Trigonal Ga2AlBN2As2 from first principles

Ga2AlBN2As2 was derived from GaAlNAs (P3m1; itself made from GaN by substitution) by making a 1 + 1 superlattice of Al and In (0001) planes (on the ordered crystal's own axes), then replacing In by B.

PBE: plane-wave DFT (Quantum ESPRESSO), gave the structure
MACE-MPA-0: machine-learned potential, relaxed for itself

Computing times, on virtual CPUs of a shared server
Method | k-points | One run
PBE (Quantum ESPRESSO) | 11×11×3 | 2 min on 8 CPUs
r2SCAN+rVV10 (VASP) | 11×11×3 | not given
MACE-MPA-0 | n/a | under 1 s on 1 CPU
One run is the wall time to compute the 8-atom cell from scratch, at fixed geometry with those k-points, plus any analysis of its bands, orbitals and charges, which differs between methods.

The density of states is a broadened average over interpolated bands, and can be 20% or more from the value at the Fermi level itself.

Property | PBE | MACE-MPA-0
Formation energy (eV/atom) | −0.179 | −0.249
Volume per atom (Å³) | 14.95 | 14.90
Bulk modulus (GPa) | n/a | 87
Density of states at E_F (states/eV per atom) | 0.09 | n/a

It has no band gap in PBE.

At 0 K, MACE-MPA-0 finds no imaginary vibration in a supercell of 32 atoms.

{"space_group": "P3m1 (No. 156)", "abc_angstrom": [3.442, 3.442, 11.661], "angles": [90, 90, 120], "sites": [["N", "1c", 0.6667, 0.3333, 0.1611], ["N", "1c", 0.6667, 0.3333, 0.6919], ["B", "1c", 0.6667, 0.3333, 0.0256], ["Al", "1c", 0.6667, 0.3333, 0.5305], ["Ga", "1a", 0, 0, 0.2137], ["Ga", "1a", 0, 0, 0.7449], ["As", "1a", 0, 0, 0.4247], ["As", "1a", 0, 0, 0.9577]]}